Relaxed structures: Si4CSn3

Hydrostatic pressure was applied to Si4CSn3. The atoms and the lattice relaxed at each pressure.

Si4CSn3 (Cm), unstable to distortion according to a learned potential, relaxed in PBEsol (VASP):
{"group": "Cm", "cell": {"a": 12.777, "b": 3.854, "c": 7.028, "beta": 98.68}, "sites": [["C", "2a", 0.1859, 0.5, 0.5544], ["Si", "2a", 0.1352, 0.5, 0.7985], ["Si", "2a", 0.1363, 0, 0.4391], ["Si", "2a", 0.3359, 0.5, 0.5985], ["Si", "2a", 0.4499, 0.5, 0.3717], ["Sn", "2a", 0.175, 0, 0.0604], ["Sn", "2a", 0.3974, 0, 0.1488], ["Sn", "2a", 0.4343, 0, 0.7786]]}

Si4CSn3 (Cm), unstable to distortion according to a learned potential, relaxed in BEEF-vdW (VASP):
{"group": "Cm", "cell": {"a": 12.931, "b": 3.951, "c": 7.128, "beta": 98.63}, "sites": [["C", "2a", 0.1872, 0.5, 0.5581], ["Si", "2a", 0.1345, 0, 0.4356], ["Si", "2a", 0.135, 0.5, 0.7982], ["Si", "2a", 0.3367, 0.5, 0.6003], ["Si", "2a", 0.4486, 0.5, 0.3711], ["Sn", "2a", 0.1759, 0, 0.057], ["Sn", "2a", 0.3983, 0, 0.1515], ["Sn", "2a", 0.4338, 0, 0.7783]]}

Si4CSn3 (Cm), at 0.5 GPa, relaxed in r2SCAN (VASP):
{"group": "Cm", "cell": {"a": 12.828, "b": 3.929, "c": 6.952, "beta": 98.91}, "sites": [["C", "2a", 0.1866, 0.5, 0.5573], ["Si", "2a", 0.1345, 0, 0.4335], ["Si", "2a", 0.1348, 0.5, 0.8041], ["Si", "2a", 0.3367, 0.5, 0.6014], ["Si", "2a", 0.4482, 0.5, 0.3685], ["Sn", "2a", 0.178, 0, 0.058], ["Sn", "2a", 0.3974, 0, 0.1501], ["Sn", "2a", 0.4338, 0, 0.7772]]}

Si4CSn3 (Cm), at 0.5 GPa, relaxed in PBEsol (VASP):
{"group": "Cm", "cell": {"a": 12.754, "b": 3.841, "c": 7.015, "beta": 98.66}, "sites": [["C", "2a", 0.1858, 0.5, 0.5539], ["Si", "2a", 0.1353, 0.5, 0.7985], ["Si", "2a", 0.1364, 0, 0.4391], ["Si", "2a", 0.3358, 0.5, 0.5983], ["Si", "2a", 0.4501, 0.5, 0.372], ["Sn", "2a", 0.1749, 0, 0.0608], ["Sn", "2a", 0.3973, 0, 0.1487], ["Sn", "2a", 0.4344, 0, 0.7787]]}

Si4CSn3 (Cm), at 0.5 GPa, relaxed in BEEF-vdW (VASP):
{"group": "Cm", "cell": {"a": 12.904, "b": 3.94, "c": 7.109, "beta": 98.63}, "sites": [["C", "2a", 0.187, 0.5, 0.5575], ["Si", "2a", 0.1345, 0, 0.4357], ["Si", "2a", 0.1351, 0.5, 0.7986], ["Si", "2a", 0.3366, 0.5, 0.6001], ["Si", "2a", 0.4487, 0.5, 0.3712], ["Sn", "2a", 0.1759, 0, 0.0575], ["Sn", "2a", 0.3983, 0, 0.1514], ["Sn", "2a", 0.4338, 0, 0.7781]]}

Si4CSn3 (Cm), at 1 GPa, relaxed in r2SCAN (VASP):
{"group": "Cm", "cell": {"a": 12.807, "b": 3.918, "c": 6.938, "beta": 98.92}, "sites": [["C", "2a", 0.1864, 0.5, 0.5568], ["Si", "2a", 0.1346, 0, 0.4335], ["Si", "2a", 0.1348, 0.5, 0.8041], ["Si", "2a", 0.3366, 0.5, 0.6013], ["Si", "2a", 0.4483, 0.5, 0.3689], ["Sn", "2a", 0.1779, 0, 0.0582], ["Sn", "2a", 0.3974, 0, 0.1501], ["Sn", "2a", 0.4339, 0, 0.7772]]}

Si4CSn3 (Cm), at 1 GPa, relaxed in PBEsol (VASP):
{"group": "Cm", "cell": {"a": 12.73, "b": 3.824, "c": 7.009, "beta": 98.6}, "sites": [["C", "2a", 0.1857, 0.5, 0.5532], ["Si", "2a", 0.1354, 0.5, 0.7981], ["Si", "2a", 0.1366, 0, 0.4394], ["Si", "2a", 0.3358, 0.5, 0.598], ["Si", "2a", 0.4503, 0.5, 0.3724], ["Sn", "2a", 0.1746, 0, 0.0614], ["Sn", "2a", 0.3972, 0, 0.1486], ["Sn", "2a", 0.4345, 0, 0.779]]}

Si4CSn3 (Cm), at 1 GPa, relaxed in BEEF-vdW (VASP):
{"group": "Cm", "cell": {"a": 12.875, "b": 3.925, "c": 7.092, "beta": 98.64}, "sites": [["C", "2a", 0.1868, 0.5, 0.5568], ["Si", "2a", 0.1347, 0, 0.4359], ["Si", "2a", 0.1352, 0.5, 0.7986], ["Si", "2a", 0.3365, 0.5, 0.5999], ["Si", "2a", 0.4489, 0.5, 0.3716], ["Sn", "2a", 0.1757, 0, 0.0578], ["Sn", "2a", 0.3982, 0, 0.1512], ["Sn", "2a", 0.434, 0, 0.7782]]}

Si4CSn3 (Cm), at 1.5 GPa, relaxed in r2SCAN (VASP):
{"group": "Cm", "cell": {"a": 12.782, "b": 3.907, "c": 6.926, "beta": 98.95}, "sites": [["C", "2a", 0.1863, 0.5, 0.5564], ["Si", "2a", 0.1347, 0, 0.4335], ["Si", "2a", 0.1349, 0.5, 0.8041], ["Si", "2a", 0.3365, 0.5, 0.6012], ["Si", "2a", 0.4484, 0.5, 0.3692], ["Sn", "2a", 0.1778, 0, 0.0584], ["Sn", "2a", 0.3974, 0, 0.15], ["Sn", "2a", 0.434, 0, 0.7773]]}

Si4CSn3 (Cm), at 1.5 GPa, relaxed in PBEsol (VASP):
{"group": "Cm", "cell": {"a": 12.706, "b": 3.813, "c": 6.996, "beta": 98.6}, "sites": [["C", "2a", 0.1856, 0.5, 0.5528], ["Si", "2a", 0.1355, 0.5, 0.7981], ["Si", "2a", 0.1367, 0, 0.4395], ["Si", "2a", 0.3357, 0.5, 0.5978], ["Si", "2a", 0.4505, 0.5, 0.3726], ["Sn", "2a", 0.1744, 0, 0.0616], ["Sn", "2a", 0.3971, 0, 0.1485], ["Sn", "2a", 0.4346, 0, 0.779]]}

Si4CSn3 (Cm), at 1.5 GPa, relaxed in BEEF-vdW (VASP):
{"group": "Cm", "cell": {"a": 12.851, "b": 3.914, "c": 7.072, "beta": 98.67}, "sites": [["C", "2a", 0.1866, 0.5, 0.5563], ["Si", "2a", 0.1347, 0, 0.4357], ["Si", "2a", 0.1353, 0.5, 0.7989], ["Si", "2a", 0.3364, 0.5, 0.5998], ["Si", "2a", 0.4489, 0.5, 0.3719], ["Sn", "2a", 0.1757, 0, 0.0579], ["Sn", "2a", 0.3982, 0, 0.1512], ["Sn", "2a", 0.4341, 0, 0.7782]]}
